Magnetic moments of Mn3FeB3 (Cmcm)

The starting structure is that of Mo3NiB3 (Cmcm), with Ni replaced by Fe, and Mo replaced by Mn.

Method
VASP relaxed the atoms and the lattice in PBE, with PBE PAW potentials (B, Mn_pv, Fe_pv), a 520 eV cutoff, Gaussian smearing of 0.1 eV and 10×10×3 k-points along the computed cell's own vectors. The spins are collinear and spin–orbit coupling is left out, so no moment has an orbital part. An atom's moment is the part within a sphere round it, so the atoms' moments needn't add up to the cell's. In a test, such moments on V to Ni lay typically 0.2 to 0.4 μB from measured ordered moments. In a test, a search of spin orders like the one below ended with antiparallel spins for three in four known antiferromagnets, and with parallel ones for seven in eight ferromagnets.

Computing times, on virtual CPUs of a shared Intel Xeon server
Method | k-points | Work | Runs | Total CPU time
PBE (VASP) | 10×10×3 | 1 cell of 14 atoms, relaxed | 5 | 15 h
A total includes any relaxation, mostly from another method's geometry, and further runs for band edges, spin states, other properties or references, whose cells and meshes can differ.

The PBE formation energy is against the pure elements, each relaxed by the same method, and has no fitted corrections. In a test on known compounds, such values lay typically 0.05 eV per atom from measured enthalpies, and over 0.18 in one case of ten. It doesn't show whether the crystal is stable against other compounds.

Results
Property | Method and value
Net spin moment of the 14-atom cell | PBE gives 12.72 μB
Formation energy | PBE gives −0.358 eV/atom
Volume | PBE gives 8.70 Å³ per atom

In PBE the state given has parallel spins, and no gap or one of under 0.1 eV. Its spins started with sizes of 4 μB on Mn and 3 μB on Fe. The crystal was first relaxed from a start with parallel spins, and two other patterns of signs were then tried at that geometry. The first state is the one given. The nearest other had antiparallel spins that cancel, and lay 2 meV per atom of Fe or Mn above it. So small a difference leaves the true order open. The relaxation kept the symmetry of the atoms and their starting spins. Any distortions of under 0.02 Å were then averaged out.

Structure
The crystal is orthorhombic, Cmcm (No. 63), with a = 2.993 Å, b = 7.810 Å, c = 10.426 Å. These and the sites are of the conventional cell, and the computed one has 14 atoms.

Element | Site | Position | Spin moment in PBE (μB)
B | 8f | 0, 0.0965, 0.1126 | −0.10
B | 4c | 0, 0.2300, 1/4 | −0.08
Mn | 8f | 0, 0.2032, 0.6086 | 2.03
Mn | 4c | 0, 0.5142, 1/4 | 1.24
Fe | 4b | 0, 1/2, 0 | 1.38